Relaxed structures: SiC

Biaxial strain was applied to SiC in the (10-10) plane. Positive strain is tensile. The atoms and the rest of the lattice relaxed, so that the only stress is the imposed one.

SiC (P63mc), -1.5% biaxial strain in the (10-10) plane, other dimensions held, relaxed in PBEsol (GPAW):
{"group": "Cmc2_1", "cell": {"a": 3.037, "b": 5.341, "c": 9.943}, "sites": [["C", "4a", 0, 0, 0.5002], ["C", "4a", 0, 0.3307, 0.2496], ["Si", "4a", 0, 0.0011, 0.6882], ["Si", "4a", 0, 0.3319, 0.438]]}
